Relaxed structures: Pt4S3Te5

One point defect at a time was put into Pt4S3Te5: S vacancy (site 1 of 3); S vacancy (site 2 of 3); Pt vacancy (site 4 of 4). The perfect cell has 36 atoms. Its lattice was held, and the atoms relaxed.

Pt4S3Te5 (P3m1), relaxed in r2SCAN+D3(BJ):
{"group": "P3m1", "cell": {"a": 3.875, "c": 20.52}, "sites": [["Pt", "1b", "1/3", "2/3", 0.0225], ["Pt", "1b", "1/3", "2/3", 0.2587], ["Pt", "1b", "1/3", "2/3", 0.4754], ["Pt", "1b", "1/3", "2/3", 0.7474], ["S", "1a", 0, 0, 0.0785], ["S", "1a", 0, 0, 0.314], ["S", "1c", "2/3", "1/3", 0.4196], ["Te", "1a", 0, 0, 0.5416], ["Te", "1a", 0, 0, 0.8181], ["Te", "1c", "2/3", "1/3", 0.1923], ["Te", "1c", "2/3", "1/3", 0.6772], ["Te", "1c", "2/3", "1/3", 0.9548]]}

Pt4S3Te5 (P3m1), relaxed in r2SCAN+rVV10:
{"group": "P3m1", "cell": {"a": 3.874, "c": 20.741}, "sites": [["Pt", "1b", "1/3", "2/3", 0.253], ["Pt", "1b", "1/3", "2/3", 0.5257], ["Pt", "1b", "1/3", "2/3", 0.7413], ["Pt", "1b", "1/3", "2/3", 0.9761], ["S", "1a", 0, 0, 0.6864], ["S", "1a", 0, 0, 0.9205], ["S", "1c", "2/3", "1/3", 0.5812], ["Te", "1a", 0, 0, 0.1829], ["Te", "1a", 0, 0, 0.4599], ["Te", "1c", "2/3", "1/3", 0.0434], ["Te", "1c", "2/3", "1/3", 0.3226], ["Te", "1c", "2/3", "1/3", 0.8071]]}

A neutral S vacancy (site 1 of 3) in Pt4S3Te5 (P3m1), 36-atom cell, relaxed in r2SCAN+D3(BJ):
{"group": "P31m", "cell": {"a": 6.712, "c": 20.52}, "sites": [["Pt", "3c", 0, 0.3341, 0.5258], ["Pt", "3c", 0, 0.3342, 0.2538], ["Pt", "3c", 0, 0.3373, 0.9758], ["Pt", "3c", 0, 0.3435, 0.7408], ["S", "1a", 0, 0, 0.9149], ["S", "2b", "1/3", "2/3", 0.6874], ["S", "2b", "1/3", "2/3", 0.9207], ["S", "3c", 0, 0.6697, 0.5824], ["Te", "1a", 0, 0, 0.1826], ["Te", "1a", 0, 0, 0.4605], ["Te", "2b", "1/3", "2/3", 0.1832], ["Te", "2b", "1/3", "2/3", 0.4594], ["Te", "3c", 0, 0.6674, 0.3239], ["Te", "3c", 0, 0.6717, 0.0433], ["Te", "3c", 0, 0.685, 0.8058]]}

A neutral S vacancy (site 1 of 3) in Pt4S3Te5 (P3m1), 36-atom cell, relaxed in rVV10:
{"group": "P31m", "cell": {"a": 6.852, "c": 20.879}, "sites": [["Pt", "3c", 0, 0.334, 0.5257], ["Pt", "3c", 0, 0.3342, 0.2531], ["Pt", "3c", 0, 0.3373, 0.9769], ["Pt", "3c", 0, 0.3436, 0.7404], ["S", "1a", 0, 0, 0.916], ["S", "2b", "1/3", "2/3", 0.6869], ["S", "2b", "1/3", "2/3", 0.9213], ["S", "3c", 0, 0.6687, 0.5824], ["Te", "1a", 0, 0, 0.1814], ["Te", "1a", 0, 0, 0.46], ["Te", "2b", "1/3", "2/3", 0.1822], ["Te", "2b", "1/3", "2/3", 0.4589], ["Te", "3c", 0, 0.6672, 0.3237], ["Te", "3c", 0, 0.6713, 0.0446], ["Te", "3c", 0, 0.6857, 0.8059]]}

A neutral S vacancy (site 1 of 3) in Pt4S3Te5 (P3m1), 36-atom cell, relaxed in r2SCAN+rVV10:
{"group": "P31m", "cell": {"a": 6.71, "c": 20.741}, "sites": [["Pt", "3c", 0, 0.6567, 0.2594], ["Pt", "3c", 0, 0.6628, 0.0257], ["Pt", "3c", 0, 0.6659, 0.7452], ["Pt", "3c", 0, 0.6659, 0.4734], ["S", "1a", 0, 0, 0.0857], ["S", "2b", "1/3", "2/3", 0.0804], ["S", "2b", "1/3", "2/3", 0.3126], ["S", "3c", 0, 0.3303, 0.4173], ["Te", "1a", 0, 0, 0.5383], ["Te", "1a", 0, 0, 0.8157], ["Te", "2b", "1/3", "2/3", 0.5393], ["Te", "2b", "1/3", "2/3", 0.8153], ["Te", "3c", 0, 0.3155, 0.1949], ["Te", "3c", 0, 0.3283, 0.9587], ["Te", "3c", 0, 0.3327, 0.6758]]}

A neutral S vacancy (site 2 of 3) in Pt4S3Te5 (P3m1), 36-atom cell, relaxed in r2SCAN+D3(BJ):
{"group": "P31m", "cell": {"a": 6.712, "c": 20.52}, "sites": [["Pt", "3c", 0, 0.6543, 0.5249], ["Pt", "3c", 0, 0.6651, 0.2533], ["Pt", "3c", 0, 0.666, 0.7407], ["Pt", "3c", 0, 0.6662, 0.9771], ["S", "2b", "1/3", "2/3", 0.579], ["S", "3c", 0, 0.3313, 0.6847], ["S", "3c", 0, 0.3334, 0.921], ["Te", "1a", 0, 0, 0.045], ["Te", "1a", 0, 0, 0.3261], ["Te", "1a", 0, 0, 0.8062], ["Te", "2b", "1/3", "2/3", 0.0446], ["Te", "2b", "1/3", "2/3", 0.3232], ["Te", "2b", "1/3", "2/3", 0.807], ["Te", "3c", 0, 0.3129, 0.4601], ["Te", "3c", 0, 0.3315, 0.1831]]}

A neutral S vacancy (site 2 of 3) in Pt4S3Te5 (P3m1), 36-atom cell, relaxed in rVV10:
{"group": "P31m", "cell": {"a": 6.852, "c": 20.879}, "sites": [["Pt", "3c", 0, 0.6542, 0.5251], ["Pt", "3c", 0, 0.6648, 0.2529], ["Pt", "3c", 0, 0.666, 0.7402], ["Pt", "3c", 0, 0.6662, 0.9778], ["S", "2b", "1/3", "2/3", 0.5793], ["S", "3c", 0, 0.3322, 0.6842], ["S", "3c", 0, 0.3335, 0.9215], ["Te", "1a", 0, 0, 0.0459], ["Te", "1a", 0, 0, 0.3258], ["Te", "1a", 0, 0, 0.8061], ["Te", "2b", "1/3", "2/3", 0.0456], ["Te", "2b", "1/3", "2/3", 0.3233], ["Te", "2b", "1/3", "2/3", 0.8069], ["Te", "3c", 0, 0.3121, 0.4599], ["Te", "3c", 0, 0.3312, 0.1822]]}

A neutral S vacancy (site 2 of 3) in Pt4S3Te5 (P3m1), 36-atom cell, relaxed in r2SCAN+rVV10:
{"group": "P31m", "cell": {"a": 6.71, "c": 20.741}, "sites": [["Pt", "3c", 0, 0.3337, 0.0244], ["Pt", "3c", 0, 0.334, 0.2593], ["Pt", "3c", 0, 0.3348, 0.7461], ["Pt", "3c", 0, 0.3459, 0.4741], ["S", "2b", "1/3", "2/3", 0.4203], ["S", "3c", 0, 0.6666, 0.0799], ["S", "3c", 0, 0.6687, 0.3149], ["Te", "1a", 0, 0, 0.1943], ["Te", "1a", 0, 0, 0.6745], ["Te", "1a", 0, 0, 0.957], ["Te", "2b", "1/3", "2/3", 0.1936], ["Te", "2b", "1/3", "2/3", 0.6768], ["Te", "2b", "1/3", "2/3", 0.9573], ["Te", "3c", 0, 0.6684, 0.8159], ["Te", "3c", 0, 0.6872, 0.5384]]}

A neutral Pt vacancy (site 4 of 4) in Pt4S3Te5 (P3m1), 36-atom cell, relaxed in r2SCAN+D3(BJ):
{"group": "P31m", "cell": {"a": 6.712, "c": 20.52}, "sites": [["Pt", "1a", 0, 0, 0.2418], ["Pt", "1a", 0, 0, 0.4649], ["Pt", "1a", 0, 0, 0.9788], ["Pt", "2b", "1/3", "2/3", 0.2439], ["Pt", "2b", "1/3", "2/3", 0.5418], ["Pt", "2b", "1/3", "2/3", 0.7445], ["Pt", "2b", "1/3", "2/3", 0.9789], ["S", "3c", 0, 0.3842, 0.6058], ["S", "3c", 0, 0.5954, 0.6798], ["S", "3c", 0, 0.6631, 0.9219], ["Te", "3c", 0, 0.3208, 0.8115], ["Te", "3c", 0, 0.329, 0.3147], ["Te", "3c", 0, 0.3321, 0.0454], ["Te", "3c", 0, 0.6305, 0.465], ["Te", "3c", 0, 0.6649, 0.1742]]}

A neutral Pt vacancy (site 4 of 4) in Pt4S3Te5 (P3m1), 36-atom cell, relaxed in rVV10:
{"group": "P31m", "cell": {"a": 6.852, "c": 20.879}, "sites": [["Pt", "1a", 0, 0, 0.2448], ["Pt", "1a", 0, 0, 0.4593], ["Pt", "1a", 0, 0, 0.9789], ["Pt", "2b", "1/3", "2/3", 0.2471], ["Pt", "2b", "1/3", "2/3", 0.5398], ["Pt", "2b", "1/3", "2/3", 0.7434], ["Pt", "2b", "1/3", "2/3", 0.9791], ["S", "3c", 0, 0.3862, 0.6045], ["S", "3c", 0, 0.5973, 0.6783], ["S", "3c", 0, 0.6628, 0.9218], ["Te", "3c", 0, 0.3211, 0.8108], ["Te", "3c", 0, 0.3288, 0.318], ["Te", "3c", 0, 0.332, 0.046], ["Te", "3c", 0, 0.6299, 0.4628], ["Te", "3c", 0, 0.6647, 0.1767]]}

A neutral Pt vacancy (site 4 of 4) in Pt4S3Te5 (P3m1), 36-atom cell, relaxed in r2SCAN+rVV10:
{"group": "P31m", "cell": {"a": 6.71, "c": 20.741}, "sites": [["Pt", "1a", 0, 0, 0.0222], ["Pt", "1a", 0, 0, 0.5326], ["Pt", "1a", 0, 0, 0.7583], ["Pt", "2b", "1/3", "2/3", 0.022], ["Pt", "2b", "1/3", "2/3", 0.2557], ["Pt", "2b", "1/3", "2/3", 0.4569], ["Pt", "2b", "1/3", "2/3", 0.7563], ["S", "3c", 0, 0.337, 0.0787], ["S", "3c", 0, 0.4048, 0.32], ["S", "3c", 0, 0.6162, 0.3935], ["Te", "3c", 0, 0.3351, 0.8255], ["Te", "3c", 0, 0.3698, 0.5334], ["Te", "3c", 0, 0.668, 0.956], ["Te", "3c", 0, 0.6708, 0.686], ["Te", "3c", 0, 0.6788, 0.189]]}
